Relaxed structures: Ba2TiO4

In Ba2TiO4, one Ba atom in 8 (8-fold site) was replaced by Ca, Lu or Bi. All runs used one cell of 28 atoms, in which the atoms and the lattice relaxed.

Ca substituting for Ba (8-fold site) in Ba2TiO4 (P21/c), 1 in 8, relaxed in HSE06:
28
Lattice="6.0936 -0.0335 -0.0417 -0.0411 7.6178 -0.0864 0.4795 -0.1216 10.4287" pbc="T T T"
O 1.198 3.749 0.144
Ba 1.384 6.256 0.527
O 4.214 6.277 0.529
Ti 1.597 2.102 0.732
O 0.059 1.408 1.405
O 2.881 1.976 2.017
Ba 4.817 3.789 2.055
O 0.397 5.704 3.025
Ba 4.626 0.031 3.089
O 3.295 5.236 3.673
Ti 1.729 5.942 4.228
O 5.227 2.358 4.507
Ba 1.854 2.574 4.469
O 2.025 0.062 4.638
O 1.372 5.096 5.8
Ba 4.807 5.04 6.034
O 4.738 -0.046 6.179
Ti 4.929 1.725 6.187
O 3.387 2.508 6.76
O 6.36 2.142 7.235
Ba 1.919 7.498 7.237
Ca 1.797 3.783 8.143
O 3.393 5.501 8.362
O 6.359 5.619 8.588
Ti 4.816 5.148 9.445
Ba 5.104 1.045 9.59
O 2.458 0.882 9.757
O 4.748 3.453 9.941

Ca substituting for Ba (8-fold site) in Ba2TiO4 (P21/c), 1 in 8, relaxed in PBEsol:
28
Lattice="6.0108 -0.0264 -0.0451 -0.0318 7.55 -0.0778 0.4669 -0.1092 10.3428" pbc="T T T"
O 1.085 3.753 0.184
Ba 1.352 6.244 0.534
O 4.172 6.228 0.553
Ti 1.585 2.102 0.719
O 0.065 1.354 1.388
O 2.867 1.951 2.011
Ba 4.782 3.748 2.02
O 0.387 5.654 3.003
Ba 4.56 0.031 3.078
O 3.287 5.165 3.647
Ti 1.728 5.892 4.201
O 5.162 2.363 4.446
Ba 1.849 2.585 4.424
O 2.047 0.086 4.584
O 1.38 5.058 5.786
Ba 4.758 4.98 5.995
O 4.721 -0.059 6.126
Ti 4.869 1.724 6.13
O 3.315 2.491 6.707
O 6.285 2.166 7.189
Ba 1.878 7.45 7.166
Ca 1.797 3.751 8.111
O 3.327 5.512 8.3
O 6.284 5.57 8.511
Ti 4.737 5.109 9.377
Ba 5.034 1.026 9.488
O 2.412 0.918 9.63
O 4.55 3.401 9.853

Ca substituting for Ba (8-fold site) in Ba2TiO4 (P21/c), 1 in 8, relaxed in r2SCAN:
28
Lattice="6.0363 -0.0133 -0.1091 -0.0144 7.613 -0.0775 0.3594 -0.108 10.4479" pbc="T T T"
O 1.013 3.782 0.215
Ba 1.359 6.295 0.541
O 4.25 6.303 0.473
Ti 1.535 2.127 0.726
O 6.069 1.37 1.323
O 2.849 1.966 1.983
Ba 4.766 3.803 1.985
O 0.388 5.714 3.028
Ba 4.567 0.048 3.069
O 3.278 5.227 3.618
Ti 1.736 5.949 4.222
O 5.088 2.438 4.471
Ba 1.834 2.603 4.452
O 2.073 0.078 4.623
O 1.402 5.082 5.794
Ba 4.769 5.021 6.02
O 4.961 -0.053 6.098
Ti 4.858 1.739 6.147
O 3.268 2.381 6.791
O 6.226 2.284 7.209
Ba 1.71 7.503 7.224
Ca 1.808 3.74 8.234
O 3.277 5.617 8.331
O 6.225 5.545 8.518
Ti 4.666 5.166 9.409
Ba 4.885 1.092 9.527
O 2.22 0.964 9.713
O 4.309 3.472 9.881

Lu substituting for Ba (8-fold site) in Ba2TiO4 (P21/c), 1 in 8, spin-polarized, relaxed in HSE06:
28
Lattice="5.7483 0.0231 -0.166 0.0307 7.5578 -0.2002 0.2462 -0.2712 10.7806" pbc="T T T"
O 4.331 6.236 0.082
Ba 1.524 6.195 0.284
Ti 1.619 2.284 0.731
O 0.209 1.615 1.672
O 2.972 1.746 1.825
Ba 4.548 3.878 1.969
O 0.678 5.683 2.668
Ba 4.628 0.15 3.127
O 3.442 5.492 3.695
Ti 1.745 5.938 4.101
Ba 1.746 2.509 4.443
O 4.642 2.287 4.746
O 1.548 0.087 4.827
O 1.315 4.93 5.53
Ba 4.53 4.887 6.168
Ti 4.462 1.649 6.459
O 4.459 -0.116 6.656
O 2.868 2.297 7.033
Ba 1.671 7.224 7.329
O 5.756 2.31 7.52
O 3.216 5.07 8.453
O 0.288 5.182 8.633
Lu 1.723 3.341 8.683
Ti 4.638 4.685 9.611
O 1.864 1.059 9.811
Ba 4.708 1.079 9.986
O 3.317 3.358 10.38
O 0.374 3.428 10.526

Lu substituting for Ba (8-fold site) in Ba2TiO4 (P21/c), 1 in 8, spin-polarized, relaxed in PBEsol:
28
Lattice="5.7005 0.0263 -0.1747 0.0371 7.4978 -0.1346 0.2234 -0.1793 10.6348" pbc="T T T"
O 4.292 6.155 0.153
Ba 1.507 6.127 0.394
Ti 1.575 2.254 0.709
O 0.179 1.576 1.656
O 2.918 1.736 1.825
Ba 4.484 3.859 1.962
O 0.574 5.669 2.752
Ba 4.55 0.186 3.159
O 3.383 5.468 3.66
Ti 1.708 5.935 4.129
Ba 1.72 2.575 4.348
O 4.633 2.41 4.654
O 1.554 0.166 4.753
O 1.344 4.948 5.605
Ba 4.477 4.912 6.088
O 4.441 -0.053 6.426
Ti 4.442 1.724 6.355
O 2.85 2.353 6.97
Ba 1.648 7.26 7.286
O 5.745 2.322 7.454
O 3.166 5.172 8.339
Lu 1.705 3.478 8.541
O 0.28 5.235 8.524
Ti 4.58 4.721 9.493
O 1.857 0.993 9.786
Ba 4.632 1.107 9.863
O 3.278 3.371 10.198
O 0.418 3.468 10.419

Lu substituting for Ba (8-fold site) in Ba2TiO4 (P21/c), 1 in 8, spin-polarized, relaxed in r2SCAN:
28
Lattice="5.7518 0.0088 -0.169 0.0127 7.5511 -0.1756 0.2398 -0.2377 10.7321" pbc="T T T"
O 4.331 6.192 0.17
Ba 1.514 6.201 0.383
Ti 1.603 2.259 0.695
O 0.227 1.55 1.652
O 2.991 1.579 1.658
Ba 4.525 3.803 1.983
O 0.589 5.649 2.762
Ba 4.59 0.107 3.124
O 3.39 5.433 3.691
Ti 1.717 5.938 4.143
Ba 1.704 2.567 4.437
O 4.629 2.323 4.664
O 1.61 0.125 4.785
O 1.328 4.976 5.63
Ba 4.501 4.91 6.169
Ti 4.474 1.7 6.398
O 4.487 -0.073 6.612
O 2.901 2.375 7.019
Ba 1.645 7.267 7.323
O 5.806 2.378 7.407
O 3.188 5.159 8.457
Lu 1.712 3.434 8.636
O 0.27 5.238 8.628
Ti 4.621 4.703 9.604
O 1.817 1.077 9.758
Ba 4.679 1.047 9.916
O 3.309 3.352 10.305
O 0.38 3.443 10.492

Bi substituting for Ba (8-fold site) in Ba2TiO4 (P21/c), 1 in 8, spin-polarized, relaxed in HSE06:
28
Lattice="6.254 -0.0903 -0.2134 -0.111 7.6963 0.0757 0.2062 0.094 10.4491" pbc="T T T"
O 1.673 3.788 0.028
Ba 1.207 6.313 0.678
O 3.864 6.27 0.744
Ti 1.582 2.102 0.771
O 6.206 1.567 1.212
O 2.832 1.985 2.069
Ba 4.68 3.874 2.08
Ba 4.625 0.011 2.903
O 0.263 5.788 3.117
O 3.11 5.099 3.853
O 5.207 2.48 4.38
Ti 1.594 5.967 4.359
Ba 1.783 2.511 4.485
O 2.051 7.667 4.612
O 5.208 7.518 5.634
Ti 4.989 1.555 5.923
O 1.145 5.158 5.942
Ba 4.754 5.047 6.008
O 3.377 1.941 6.626
O 6.252 2.108 7.112
Ba 1.468 7.707 7.406
Bi 1.601 4.037 8.259
O 3.08 5.713 8.35
O 5.813 6.784 8.944
Ba 4.812 1.569 9.403
Ti 4.511 5.713 9.568
O 2.211 1.049 9.905
O 5.135 4.087 9.851

Bi substituting for Ba (8-fold site) in Ba2TiO4 (P21/c), 1 in 8, spin-polarized, relaxed in PBEsol:
28
Lattice="6.1665 -0.0673 -0.2104 -0.0829 7.6025 0.0624 0.2052 0.0763 10.3547" pbc="T T T"
O 1.903 3.715 0.048
Ba 1.192 6.165 0.66
O 3.815 6.186 0.735
Ti 1.571 2.051 0.775
O 6.068 1.623 1.206
Ba 4.564 3.828 2.009
O 2.786 1.886 2.101
Ba 4.536 0.011 2.873
O 0.215 5.704 3.089
O 3.052 5.025 3.776
O 5.074 2.478 4.329
Ti 1.553 5.887 4.327
Ba 1.723 2.486 4.454
O 2.059 7.576 4.604
O 5.191 7.418 5.572
Ti 4.899 1.545 5.873
O 1.149 5.025 5.912
Ba 4.657 4.962 5.921
O 3.296 1.94 6.619
O 6.174 2.154 7.032
Ba 1.474 7.596 7.354
Bi 1.563 3.965 8.153
O 3.134 5.611 8.173
O 5.742 6.858 8.865
Ba 4.711 1.632 9.311
Ti 4.509 5.685 9.443
O 5.332 4.122 9.716
O 2.181 0.956 9.818

Bi substituting for Ba (8-fold site) in Ba2TiO4 (P21/c), 1 in 8, spin-polarized, relaxed in r2SCAN:
28
Lattice="6.2273 -0.0773 -0.2221 -0.0949 7.6719 0.0802 0.1913 0.0999 10.4581" pbc="T T T"
O 1.798 3.793 0.072
Ba 1.205 6.287 0.699
O 3.872 6.279 0.728
Ti 1.579 2.097 0.774
O 6.162 1.606 1.228
Ba 4.633 3.858 2.046
O 2.831 1.913 2.068
Ba 4.59 0.003 2.916
O 0.23 5.742 3.153
O 3.091 5.094 3.824
O 5.138 2.482 4.367
Ti 1.579 5.942 4.38
Ba 1.737 2.519 4.47
O 2.044 7.65 4.631
O 5.202 7.495 5.665
Ti 4.942 1.566 5.926
Ba 4.715 5.001 6.016
O 1.177 5.098 5.974
O 3.329 1.974 6.641
O 6.212 2.172 7.091
Ba 1.467 7.692 7.418
Bi 1.584 4.023 8.265
O 3.101 5.699 8.314
O 5.793 6.837 8.936
Ba 4.762 1.594 9.412
Ti 4.514 5.727 9.552
O 5.227 4.12 9.83
O 2.153 1.052 9.888
